Crystal record: Mg2AuIn (Pmm2)

The starting structure is that of MgCd (P-6m2), with Cd replaced by equal parts of Au and In in one ordered arrangement.

How was it computed?
We optimised the atoms and lattice with plane-wave PBE in VASP, keeping the symmetry. For comparison we relaxed it with the machine-learned potential PET-OMat-S.

Computing times, on virtual CPUs of a shared server
Method | k-points | One run
PBE (VASP) | 11×9×7 | 63 s on 1 CPU
LAK (VASP) | 11×9×7 | 6.3 min on 1 CPU
PET-OMat-S | n/a | under 1 s on 1 CPU
One run is the wall time to compute the 4-atom cell from scratch, at fixed geometry with those k-points, plus any analysis of its bands, orbitals and charges, which differs between methods.

The density of states is a broadened average over interpolated bands, and can be 20% or more from the value at the Fermi level itself. The Fermi velocity is from interpolated bands, which at times puts it 10 to 20% too low.

Where are the atoms?
The crystal is orthorhombic, Pmm2 (No. 25), with a = 3.461 Å, b = 4.512 Å, c = 5.412 Å. Its sites are Mg 1d (1/2, 1/2, 0.977), 1b (0, 1/2, 0.510); In 1c (1/2, 0, 0.341); Au 1a (0, 0, 0.839).

What does the calculation predict?
Property | PBE | PET-OMat-S
Formation energy (eV/atom) | −0.247 | −0.251
Volume per atom (Å³) | 21.13 | 20.98
Bulk modulus (GPa) | n/a | 54
Density of states at E_F (states/eV per atom) | 0.33 | n/a
Highest phonon at Γ (cm⁻¹) | 251 | 257
Mean Fermi velocity (10⁵ m/s) | 9.9 | n/a

It has no band gap in PBE.

What is known of its stability?
At 0 K, PBE finds no imaginary vibration at the zone centre, though PET-OMat-S finds a vibration that is very soft or unstable.